CaFeOSe (P21)

The starting structure is a calculated one from the Open Quantum Materials Database.

Method
Structure relaxed by HSE06 in the program VASP. Relaxed separately: r2SCAN (VASP).

Computing times, on virtual CPUs of a shared Intel Xeon server
Method | k-points | One run
HSE06 (VASP) | 2×2×2 | not given
r2SCAN (VASP) | 4×4×3 | not given
PBEsol+DMFT (w2dynamics) | 10×6×10 | 11 min on 8 CPUs
One run is the wall time to compute the 16-atom cell from scratch, at fixed geometry with those k-points, plus any analysis of its bands, orbitals and charges, which differs between methods. Semilocal runs correct the energies, forces and stresses of HSE06 (VASP) for a coarse k-mesh, and a single run's time leaves them out. DMFT's k-points and times are for primitive cells, which can have fewer atoms, and one run covers its bands and all the iterations of its loop.

To within 0.02 Å, the relaxed crystal has the higher symmetry Cmc21. In a test of crystals so near a higher symmetry, about one in twenty had stopped over 1 meV per atom short of its minimum. The HSE06 k-mesh is coarse, which can put its gap about 0.1 eV off. Bulk CaFeOSe was computed with one antiparallel order, which can lower its symmetry. At its relaxed geometry under PBEsol, the parallel order ends about 170 meV per magnetic atom higher, and no other order was tried.

Structure
The crystal is monoclinic (P21). Its 16-atom cell in POSCAR format:
CaFeOSe
1.0
0 0 5.9465
1.9481 -6.6516 0
7.7955 0.0008 0
O Ca Fe Se
4 4 4 4
Direct
0.9536 0.1485 0.2128
0.4536 0.8515 0.2872
0.9536 0.1485 0.7128
0.4536 0.8515 0.7872
0.4993 0.6651 0.0837
0.9993 0.3349 0.4163
0.4993 0.6651 0.5837
0.9993 0.3349 0.9163
0.6358 0.0884 0.2279
0.1358 0.9116 0.2721
0.6358 0.0884 0.7279
0.1358 0.9116 0.7721
0.9955 0.688 0.0779
0.4955 0.312 0.4221
0.9955 0.688 0.5779
0.4955 0.312 0.9221

Properties
Property | Method and value
Band gap (eV) | HSE06 gives 2.95, r2SCAN gives 1.28
Formation energy (eV/atom) | HSE06 gives −1.953, r2SCAN gives −1.846
Volume per atom (Å³) | HSE06 gives 19.27, r2SCAN gives 18.90

PBEsol in the program VASP disagrees on the band gap, giving 0.32 eV. Local-orbital WC in the program SIESTA disagrees on the band gap, giving 0.40 eV. The machine-learned potential MACE-MPA-0 has no result, as it relaxes the crystal to another structure. Dynamical mean-field theory (PBEsol+DMFT in w2dynamics; U = 7.2 eV and J = 0.82 eV on Fe d; a static U of 8 eV on O p and 3 eV on Se p) describes the paramagnet at 600 K. Such results depend on U and J, and a gap is typically 0.6 eV off. The paramagnet is an insulator, whose states are 88% Fe d just below the gap and 55% just above. It has a gap of about 2.0 eV and unscreened d moments of up to 3.8 μB.

Experiment
The measured volume per atom is 19.11 Å³ at 295 K (Cassidy et al., 2016), while HSE06 gives 19.27 Å³. The measured band gap is 2.11 eV (Al Bacha et al., 2024), while HSE06 gives 2.95 eV. The measured ordered moment of Fe is 3.52 μB at 5 K (Cassidy et al., 2016; it includes the orbital moment), while HSE06 gives 3.53 μB.